Crystal record: TaNb2Mo3Co7 (R3m)

The starting structure is that of Mo6Co7 (R-3m), with 1/6 of the Mo replaced by Ta and 1/3 of the Mo replaced by Nb in one ordered arrangement.

Structure relaxed by PBEsol in a DFT program. Relaxed separately: the machine-learned potential SevenNet-l3i5 and r2SCAN.

Computing times, on virtual CPUs of a shared Intel Xeon (Granite Rapids) server
Method | k-points | One run
PBEsol | 8×8×8 | 2.4 min on 16 CPUs
r2SCAN | 8×8×8 | 1.7 min on 16 CPUs
SevenNet-l3i5 | n/a | 1 s on 1 CPU
One run is the wall time to compute the 13-atom cell from scratch, at fixed geometry with those k-points, plus any analysis of its bands, orbitals and charges, which differs between methods.

The density of states is a broadened average over interpolated bands, and can be 20% or more from the value at the Fermi level itself. Bulk TaNb2Mo3Co7 was computed with parallel spins. At its relaxed geometry under PBEsol, one antiparallel start ends within 15 meV per magnetic atom, so the true order is left open.

Trigonal, R3m (No. 160, hexagonal axes), with a = 4.744 Å, c = 25.433 Å
Co 9b (0.3348, 0.1674, 0.0756), 9b (0.3335, 0.1668, 0.2577), 3a (0, 0, 0.0002)
Nb 3a (0, 0, 0.1655), 3a (0, 0, 0.8352)
Mo 3a (0, 0, 0.5489), 3a (0, 0, 0.4516), 3a (0, 0, 0.6518)
Ta 3a (0, 0, 0.3469)

Formation energy (eV/atom): PBEsol gives −0.162, SevenNet-l3i5 gives −0.189
Spin moment per atom (μB): PBEsol gives 0.01, r2SCAN gives 0.91
Volume per atom (Å³): PBEsol gives 12.71, SevenNet-l3i5 gives 13.20
Bulk modulus (GPa): SevenNet-l3i5 gives 238
Density of states within 0.4 eV of E_F (states/eV per atom): PBEsol gives 1.25, r2SCAN gives 1.00

It has no band gap in PBEsol.

At 0 K, SevenNet-l3i5 finds no imaginary vibration in a supercell of 52 atoms.